Relaxed structures: Mg2Zn2SeTe3

In Mg2Zn2SeTe3, every Zn atom was replaced by Mn, Hg or Pb. Each began in the structure of Mg2Zn2SeTe3, and the atoms and the lattice relaxed within its symmetry.

Mg2Zn2SeTe3 (P-4m2), relaxed in r2SCAN+rVV10 (our DFT code):
{"group": "P-4m2", "cell": {"a": 4.331, "c": 12.394}, "sites": [["Mg", "2g", 0, 0.5, 0.1378], ["Se", "1d", 0, 0, 0.5], ["Te", "1a", 0, 0, 0], ["Te", "2f", 0.5, 0.5, 0.2756], ["Zn", "2g", 0, 0.5, 0.6032]]}

Mg2Zn2SeTe3 (P-4m2), relaxed in LDA (CP2K):
{"group": "P-4m2", "cell": {"a": 4.303, "c": 12.306}, "sites": [["Mg", "2g", 0, 0.5, 0.1396], ["Se", "1d", 0, 0, 0.5], ["Te", "1a", 0, 0, 0], ["Te", "2f", 0.5, 0.5, 0.2781], ["Zn", "2g", 0, 0.5, 0.6021]]}

Mg2Mn2SeTe3 (P-4m2), spin-polarized, not the ground state, relaxed in PBEsol (our DFT code):
{"group": "P-4m2", "cell": {"a": 4.433, "c": 12.303}, "sites": [["Mg", "2g", 0, 0.5, 0.1354], ["Mn", "2g", 0, 0.5, 0.6027], ["Se", "1d", 0, 0, 0.5], ["Te", "1a", 0, 0, 0], ["Te", "2f", 0.5, 0.5, 0.2716]]}

Mg2Mn2SeTe3 (P-4m2), spin-polarized, not the ground state, relaxed in r2SCAN (our DFT code):
{"group": "P-4m2", "cell": {"a": 4.471, "c": 12.484}, "sites": [["Mg", "2g", 0, 0.5, 0.1331], ["Mn", "2g", 0, 0.5, 0.6056], ["Se", "1d", 0, 0, 0.5], ["Te", "1a", 0, 0, 0], ["Te", "2f", 0.5, 0.5, 0.2663]]}

Mg2Mn2SeTe3 (P-4m2), spin-polarized, not the ground state, relaxed in r2SCAN+rVV10 (our DFT code):
{"group": "P-4m2", "cell": {"a": 4.455, "c": 12.405}, "sites": [["Mg", "2g", 0, 0.5, 0.1334], ["Mn", "2g", 0, 0.5, 0.6051], ["Se", "1d", 0, 0, 0.5], ["Te", "1a", 0, 0, 0], ["Te", "2f", 0.5, 0.5, 0.2669]]}

Mg2Mn2SeTe3 (P-4m2), spin-polarized, not the ground state, relaxed in LDA (CP2K):
{"group": "P-4m2", "cell": {"a": 4.414, "c": 12.198}, "sites": [["Mg", "2g", 0, 0.5, 0.137], ["Mn", "2g", 0, 0.5, 0.6013], ["Se", "1d", 0, 0, 0.5], ["Te", "1a", 0, 0, 0], ["Te", "2f", 0.5, 0.5, 0.2736]]}

Mg2Hg2SeTe3 (P-4m2), relaxed in PBEsol (our DFT code):
{"group": "P-4m2", "cell": {"a": 4.528, "c": 12.666}, "sites": [["Hg", "2g", 0, 0.5, 0.6145], ["Mg", "2g", 0, 0.5, 0.1281], ["Se", "1d", 0, 0, 0.5], ["Te", "1a", 0, 0, 0], ["Te", "2f", 0.5, 0.5, 0.255]]}

Mg2Hg2SeTe3 (P-4m2), relaxed in r2SCAN (our DFT code):
{"group": "P-4m2", "cell": {"a": 4.561, "c": 12.732}, "sites": [["Hg", "2g", 0, 0.5, 0.6152], ["Mg", "2g", 0, 0.5, 0.1274], ["Se", "1d", 0, 0, 0.5], ["Te", "1a", 0, 0, 0], ["Te", "2f", 0.5, 0.5, 0.2532]]}

Mg2Hg2SeTe3 (P-4m2), relaxed in r2SCAN+rVV10 (our DFT code):
{"group": "P-4m2", "cell": {"a": 4.538, "c": 12.651}, "sites": [["Hg", "2g", 0, 0.5, 0.6146], ["Mg", "2g", 0, 0.5, 0.1277], ["Se", "1d", 0, 0, 0.5], ["Te", "1a", 0, 0, 0], ["Te", "2f", 0.5, 0.5, 0.2538]]}

Mg2Hg2SeTe3 (P-4m2), relaxed in LDA (CP2K):
{"group": "P-4m2", "cell": {"a": 4.507, "c": 12.598}, "sites": [["Hg", "2g", 0, 0.5, 0.6129], ["Mg", "2g", 0, 0.5, 0.1294], ["Se", "1d", 0, 0, 0.5], ["Te", "1a", 0, 0, 0], ["Te", "2f", 0.5, 0.5, 0.2564]]}

Mg2Pb2SeTe3 (P-4m2), unstable to distortion according to a learned potential, relaxed in HSE06 (our DFT code):
{"group": "P-4m2", "cell": {"a": 4.724, "c": 13.839}, "sites": [["Mg", "2g", 0, 0.5, 0.1109], ["Pb", "2g", 0, 0.5, 0.6286], ["Se", "1d", 0, 0, 0.5], ["Te", "1a", 0, 0, 0], ["Te", "2f", 0.5, 0.5, 0.2219]]}

Mg2Pb2SeTe3 (P-4m2), unstable to distortion according to a learned potential, relaxed in PBEsol (our DFT code):
{"group": "P-4m2", "cell": {"a": 4.694, "c": 13.709}, "sites": [["Mg", "2g", 0, 0.5, 0.1115], ["Pb", "2g", 0, 0.5, 0.6277], ["Se", "1d", 0, 0, 0.5], ["Te", "1a", 0, 0, 0], ["Te", "2f", 0.5, 0.5, 0.2232]]}

Mg2Pb2SeTe3 (P-4m2), unstable to distortion according to a learned potential, relaxed in r2SCAN (our DFT code):
{"group": "P-4m2", "cell": {"a": 4.712, "c": 13.888}, "sites": [["Mg", "2g", 0, 0.5, 0.1111], ["Pb", "2g", 0, 0.5, 0.6283], ["Se", "1d", 0, 0, 0.5], ["Te", "1a", 0, 0, 0], ["Te", "2f", 0.5, 0.5, 0.222]]}

Mg2Pb2SeTe3 (P-4m2), unstable to distortion according to a learned potential, relaxed in r2SCAN+rVV10 (our DFT code):
{"group": "P-4m2", "cell": {"a": 4.674, "c": 13.887}, "sites": [["Mg", "2g", 0, 0.5, 0.1112], ["Pb", "2g", 0, 0.5, 0.6282], ["Se", "1d", 0, 0, 0.5], ["Te", "1a", 0, 0, 0], ["Te", "2f", 0.5, 0.5, 0.2222]]}

Mg2Pb2SeTe3 (P-4m2), unstable to distortion according to a learned potential, relaxed in LDA (CP2K):
{"group": "P-4m2", "cell": {"a": 4.642, "c": 13.626}, "sites": [["Mg", "2g", 0, 0.5, 0.1139], ["Pb", "2g", 0, 0.5, 0.6253], ["Se", "1d", 0, 0, 0.5], ["Te", "1a", 0, 0, 0], ["Te", "2f", 0.5, 0.5, 0.2277]]}

Mg2Mn2SeTe3 (P-4m2), held on the lattice of Mg2Zn2SeTe3, spin-polarized, relaxed in HSE06 (our DFT code):
{"group": "P-4m2", "cell": {"a": 4.361, "c": 12.485}, "sites": [["Mg", "2g", 0, 0.5, 0.1316], ["Mn", "2g", 0, 0.5, 0.6075], ["Se", "1d", 0, 0, 0.5], ["Te", "1a", 0, 0, 0], ["Te", "2f", 0.5, 0.5, 0.2632]]}

Mg2Mn2SeTe3 (P-4m2), held on the lattice of Mg2Zn2SeTe3, spin-polarized, relaxed in PBEsol (our DFT code):
{"group": "P-4m2", "cell": {"a": 4.319, "c": 12.416}, "sites": [["Mg", "2g", 0, 0.5, 0.1348], ["Mn", "2g", 0, 0.5, 0.6034], ["Se", "1d", 0, 0, 0.5], ["Te", "1a", 0, 0, 0], ["Te", "2f", 0.5, 0.5, 0.2705]]}

Mg2Mn2SeTe3 (P-4m2), held on the lattice of Mg2Zn2SeTe3, spin-polarized, relaxed in r2SCAN (our DFT code):
{"group": "P-4m2", "cell": {"a": 4.351, "c": 12.443}, "sites": [["Mg", "2g", 0, 0.5, 0.1327], ["Mn", "2g", 0, 0.5, 0.606], ["Se", "1d", 0, 0, 0.5], ["Te", "1a", 0, 0, 0], ["Te", "2f", 0.5, 0.5, 0.2656]]}

Mg2Mn2SeTe3 (P-4m2), held on the lattice of Mg2Zn2SeTe3, spin-polarized, relaxed in r2SCAN+rVV10 (our DFT code):
{"group": "P-4m2", "cell": {"a": 4.331, "c": 12.394}, "sites": [["Mg", "2g", 0, 0.5, 0.1329], ["Mn", "2g", 0, 0.5, 0.6057], ["Se", "1d", 0, 0, 0.5], ["Te", "1a", 0, 0, 0], ["Te", "2f", 0.5, 0.5, 0.266]]}

Mg2Mn2SeTe3 (P-4m2), held on the lattice of Mg2Zn2SeTe3, spin-polarized, relaxed in LDA (CP2K):
{"group": "P-4m2", "cell": {"a": 4.301, "c": 12.316}, "sites": [["Mg", "2g", 0, 0.5, 0.1347], ["Mn", "2g", 0, 0.5, 0.6029], ["Se", "1d", 0, 0, 0.5], ["Te", "1a", 0, 0, 0], ["Te", "2f", 0.5, 0.5, 0.2711]]}
